Relaxed structures: CdZn7S8

In CdZn7S8, one Zn atom in 14 (site 4 of 7) was replaced by Al, In or Hg. All runs used one cell of 32 atoms, in which the atoms and the lattice relaxed.

CdZn7S8 (Pm), relaxed in r2SCAN:
{"group": "Pm", "cell": {"a": 6.674, "b": 3.841, "c": 12.645, "beta": 90.03}, "sites": [["Cd", "1b", 0.334, 0.5, 0.4966], ["S", "1a", 0.1492, 0, 0.5737], ["S", "1a", 0.1649, 0, 0.0586], ["S", "1a", 0.8311, 0, 0.8156], ["S", "1a", 0.8344, 0, 0.3131], ["S", "1b", 0.3332, 0.5, 0.2985], ["S", "1b", 0.3359, 0.5, 0.8143], ["S", "1b", 0.6677, 0.5, 0.0622], ["S", "1b", 0.6831, 0.5, 0.567], ["Zn", "1a", 0.1624, 0, 0.2433], ["Zn", "1a", 0.1642, 0, 0.7572], ["Zn", "1a", 0.8315, 0, 0.9999], ["Zn", "1a", 0.834, 0, 0.5002], ["Zn", "1b", 0.3349, 0.5, 0.9999], ["Zn", "1b", 0.6689, 0.5, 0.7523], ["Zn", "1b", 0.6708, 0.5, 0.2475]]}

CdZn7S8 (Pm), relaxed in PBEsol:
{"group": "Pm", "cell": {"a": 6.629, "b": 3.816, "c": 12.561, "beta": 90.02}, "sites": [["Cd", "1a", 0.3342, 0, 0.4966], ["S", "1a", 0.3331, 0, 0.2989], ["S", "1a", 0.336, 0, 0.8143], ["S", "1a", 0.6676, 0, 0.0622], ["S", "1a", 0.683, 0, 0.5669], ["S", "1b", 0.1495, 0.5, 0.5735], ["S", "1b", 0.1649, 0.5, 0.0587], ["S", "1b", 0.8311, 0.5, 0.8155], ["S", "1b", 0.8343, 0.5, 0.313], ["Zn", "1a", 0.3349, 0, 0], ["Zn", "1a", 0.6688, 0, 0.7522], ["Zn", "1a", 0.6707, 0, 0.2476], ["Zn", "1b", 0.1624, 0.5, 0.2436], ["Zn", "1b", 0.1643, 0.5, 0.7572], ["Zn", "1b", 0.8315, 0.5, 0], ["Zn", "1b", 0.8338, 0.5, 0.4998]]}

Al substituting for Zn (site 4 of 7) in CdZn7S8 (Pm), 1 in 14, relaxed in r2SCAN:
32
Lattice="0 -7.7094 0 6.715 -3.8547 0.0051 0.0098 3.8547 12.6343" pbc="T T T"
Zn 1.134 -1.927 0.019
S 4.459 -7.715 2.345
S 1.127 -5.782 2.321
S 4.459 -3.849 2.345
S 1.131 -1.927 2.342
Zn 5.613 -9.637 3.073
Zn 2.222 -7.707 3.124
Zn 5.608 -5.782 3.058
Zn 2.222 -3.857 3.124
S 5.706 -5.782 5.387
S 5.715 -1.927 5.4
S 2.125 -3.851 5.479
S 2.125 -0.004 5.479
Cd 4.464 -7.708 6.349
Zn 1.116 -5.782 6.299
Cd 4.464 -3.856 6.349
Zn 1.098 -1.927 6.287
S 1.079 -1.927 8.715
S 1.126 1.927 8.672
S 4.515 -3.895 8.898
S 4.515 0.04 8.898
Zn 2.203 -3.889 9.522
Zn 2.203 0.034 9.522
Al 5.642 -5.782 9.56
Zn 5.689 -1.927 9.584
S 5.631 -5.782 11.844
S 2.243 -3.865 11.855
S 5.633 -1.927 11.905
S 2.243 0.01 11.855
Zn 4.466 -3.834 12.633
Zn 1.174 -1.927 12.626
Zn 4.466 -0.021 12.633

Al substituting for Zn (site 4 of 7) in CdZn7S8 (Pm), 1 in 14, relaxed in PBEsol:
32
Lattice="0 -7.6605 0 6.6701 -3.8303 0.0029 0.0058 3.8303 12.5502" pbc="T T T"
Zn 1.125 -1.915 0.019
S 4.429 -7.665 2.329
S 1.119 -5.745 2.309
S 4.429 -3.826 2.329
S 1.124 -1.915 2.329
Zn 5.574 -9.576 3.049
Zn 5.57 -5.745 3.036
Zn 2.208 -7.658 3.104
Zn 2.208 -3.833 3.104
S 5.669 -5.745 5.352
S 2.113 -3.828 5.443
S 5.672 -1.915 5.364
S 2.113 -0.002 5.443
Cd 4.435 -7.657 6.303
Zn 1.108 -5.745 6.258
Cd 4.435 -3.834 6.303
Zn 1.097 -1.915 6.251
S 1.087 -1.915 8.65
S 1.114 1.915 8.612
S 4.471 -3.856 8.828
S 4.471 0.025 8.828
Al 5.602 -5.745 9.487
Zn 2.182 -3.866 9.459
Zn 5.647 -1.915 9.517
Zn 2.182 0.035 9.459
S 5.586 -5.745 11.775
S 2.222 -3.84 11.776
S 5.591 -1.915 11.824
S 2.222 0.01 11.776
Zn 4.432 -3.81 12.547
Zn 1.159 -1.915 12.542
Zn 4.432 -0.02 12.547

In substituting for Zn (site 4 of 7) in CdZn7S8 (Pm), 1 in 14, relaxed in r2SCAN:
32
Lattice="0 -7.7198 0 6.7426 -3.8599 -0.0469 -0.0889 3.8599 12.7726" pbc="T T T"
Zn 4.396 -7.666 0.043
Zn 1.075 -5.79 0.02
Zn 4.396 -3.914 0.043
Zn 1.086 -1.93 0
S 1.088 -5.79 2.347
S 1.094 -1.93 2.345
S 4.425 -7.691 2.389
S 4.425 -3.889 2.389
Zn 5.586 -9.65 3.032
Zn 2.187 -7.705 3.132
Zn 5.613 -5.79 3.117
Zn 2.187 -3.875 3.132
S 5.74 -5.79 5.443
S 5.702 -1.93 5.375
S 2.111 -3.902 5.467
S 2.111 0.043 5.467
Zn 1.178 -1.93 6.253
Cd 4.449 -7.732 6.352
Zn 1.062 -5.79 6.369
Cd 4.449 -3.848 6.352
S 1.449 -1.93 8.573
S 1.036 1.93 8.768
S 4.41 -3.814 8.871
S 4.41 -0.046 8.871
Zn 2.193 -3.896 9.597
Zn 5.561 -1.93 9.629
Zn 2.193 0.036 9.597
In 5.836 -5.79 9.696
S 2.094 -3.85 11.956
S 5.49 -1.93 11.987
S 2.094 -0.01 11.956
S 5.42 -5.79 12.271

In substituting for Zn (site 4 of 7) in CdZn7S8 (Pm), 1 in 14, relaxed in PBEsol:
32
Lattice="0 -7.6733 0 6.6945 -3.8366 -0.0412 -0.078 3.8366 12.6849" pbc="T T T"
Zn 4.372 -7.62 0.042
Zn 1.08 -5.755 0.017
Zn 4.372 -3.89 0.042
Zn 1.081 -1.918 0.005
S 1.087 -5.755 2.332
S 1.09 -1.918 2.335
S 4.399 -7.646 2.374
S 4.399 -3.864 2.374
Zn 5.551 -9.592 3.01
Zn 2.176 -7.659 3.114
Zn 5.575 -5.755 3.101
Zn 2.176 -3.851 3.114
S 5.664 -1.918 5.341
S 5.696 -5.755 5.415
S 2.098 -3.878 5.435
S 2.098 0.042 5.435
Zn 1.17 -1.918 6.218
Cd 4.418 -7.689 6.308
Zn 1.059 -5.755 6.332
Cd 4.418 -3.821 6.308
S 1.443 -1.918 8.525
S 1.032 1.918 8.71
S 4.378 -3.785 8.806
S 4.378 -0.052 8.806
Zn 2.179 -3.877 9.539
Zn 2.179 0.041 9.539
In 5.792 -5.755 9.622
Zn 5.528 -1.918 9.565
S 2.095 -3.831 11.879
S 5.465 -1.918 11.907
S 2.095 -0.006 11.879
S 5.405 -5.755 12.186

Hg substituting for Zn (site 4 of 7) in CdZn7S8 (Pm), 1 in 14, relaxed in r2SCAN:
32
Lattice="0 -7.73 0 6.7196 -3.865 -0.0089 -0.0168 3.865 12.7101" pbc="T T T"
Zn 4.446 -7.703 0.034
Zn 1.147 -5.798 0.024
Zn 4.446 -3.892 0.034
Zn 1.123 -1.933 0.005
S 1.128 -1.933 2.344
S 4.453 -7.718 2.383
S 1.14 -5.798 2.353
S 4.453 -3.877 2.383
Zn 5.616 -9.663 3.057
Zn 2.216 -7.728 3.143
Zn 5.618 -5.798 3.104
Zn 2.216 -3.867 3.143
S 5.719 -5.798 5.43
S 5.727 -1.933 5.384
S 2.118 -3.878 5.483
S 2.118 0.013 5.483
Cd 4.464 -7.747 6.34
Cd 4.464 -3.848 6.34
Zn 1.137 -1.933 6.302
Zn 1.105 -5.798 6.354
S 1.252 -1.933 8.653
S 1.094 1.933 8.738
S 4.405 -3.756 8.841
S 4.405 -0.109 8.841
Hg 5.657 -5.798 9.627
Zn 2.202 -3.874 9.564
Zn 5.612 -1.933 9.616
Zn 2.202 0.009 9.564
S 2.208 -3.865 11.918
S 2.208 0 11.918
S 5.586 -1.933 11.962
S 5.577 -5.798 12.146

Hg substituting for Zn (site 4 of 7) in CdZn7S8 (Pm), 1 in 14, relaxed in PBEsol:
32
Lattice="0 -7.6791 0 6.6724 -3.8396 -0.0071 -0.0134 3.8396 12.6245" pbc="T T T"
Zn 4.416 -7.652 0.033
Zn 1.142 -5.759 0.021
Zn 4.416 -3.866 0.033
Zn 1.117 -1.92 0.006
S 1.133 -5.759 2.338
S 1.121 -1.92 2.331
S 4.423 -7.667 2.368
S 4.423 -3.852 2.368
Zn 5.577 -9.599 3.035
Zn 2.201 -7.678 3.124
Zn 5.578 -5.759 3.086
Zn 2.201 -3.841 3.124
S 5.688 -1.92 5.349
S 5.676 -5.759 5.398
S 2.104 -3.852 5.449
S 2.104 0.013 5.449
Cd 4.432 -7.698 6.296
Zn 1.101 -5.759 6.318
Cd 4.432 -3.821 6.296
Zn 1.13 -1.92 6.267
S 1.241 -1.92 8.6
S 1.09 1.92 8.681
S 4.377 -3.731 8.777
S 4.377 -0.108 8.777
Zn 2.188 -3.848 9.501
Zn 2.188 0.009 9.501
Hg 5.611 -5.759 9.56
Zn 5.578 -1.92 9.552
S 2.198 -3.841 11.839
S 2.198 0.001 11.839
S 5.552 -1.92 11.882
S 5.543 -5.759 12.06
